Crystal record: Hf3Zr2TiAg6 (Cmm2)

This crystal was modelled from HfZrAg2 (P4mm) by replacing 33.3% of the Zr by Ti in an ordered pattern.

We optimised the atoms and lattice with plane-wave r2SCAN in our DFT code, keeping the symmetry. For comparison we relaxed it with the hybrid HSE06 (our DFT code) and PBEsol (our DFT code).

Computing times, on virtual CPUs of a shared AMD EPYC server
Method | k-points | One run
r2SCAN (our DFT code) | 6×5×6 | 2.5 min on 1 CPU
PBEsol (our DFT code) | 6×5×6 | 2 min on 1 CPU
MS-PBEl (VASP) | 6×5×6 | not given
r2SCAN+SOC (our DFT code) | 6×5×6 | 2.5 min on 4 CPUs
HSE06 (our DFT code) | 6×5×6 | 86 s on 12 CPUs
One run is the wall time to compute the 12-atom cell from scratch, at fixed geometry with those k-points, plus any analysis of its bands, orbitals and charges, which differs between methods.

HSE06 tends to make a metal's bands too wide and its moments too large, so a GGA is often nearer to measurement. The density of states is a broadened average over interpolated bands, and can be 20% or more from the value at the Fermi level itself.

The crystal is orthorhombic (Cmm2). Its primitive cell in extended XYZ format, in Å:
12
Lattice="-3.4198 -3.4198 0 0 0 -6.5424 3.4266 -6.8464 0" pbc="T T T"
Ti -1.71 -1.71 -4.726
Zr -1.717 -5.123 -4.658
Zr 1.723 -5.143 -4.658
Ag 0 0 -3.104
Ag -0.035 -3.384 -3.09
Ag 0.042 -6.882 -3.09
Ag -1.71 -1.71 -1.601
Ag -1.692 -5.148 -1.565
Ag 1.699 -5.119 -1.565
Hf 0 0 -6.511
Hf -0.022 -3.398 -6.519
Hf 0.029 -6.868 -6.519

Property | Method and value
Formation energy (eV/atom) | r2SCAN gives −0.095, HSE06 gives −0.087, PBEsol gives −0.129
Volume per atom (Å³) | r2SCAN gives 19.15, HSE06 gives 19.33, PBEsol gives 18.63
Bulk modulus (GPa) | r2SCAN gives 122, PBEsol gives 128
Density of states within 0.4 eV of E_F (states/eV per atom) | r2SCAN gives 0.52, HSE06 gives 0.44, PBEsol gives 0.54
Shear modulus (GPa) | r2SCAN gives 53, PBEsol gives 57
Debye temperature from elasticity (K) | r2SCAN gives 284, PBEsol gives 292

It has no band gap in r2SCAN. It has none in HSE06 either.

At 0 K, PBEsol finds no imaginary vibration at the zone centre. Its r2SCAN energy of mixing from HfZrAg2 and HfTiAg2 in the P4mm structure is +8 meV/atom.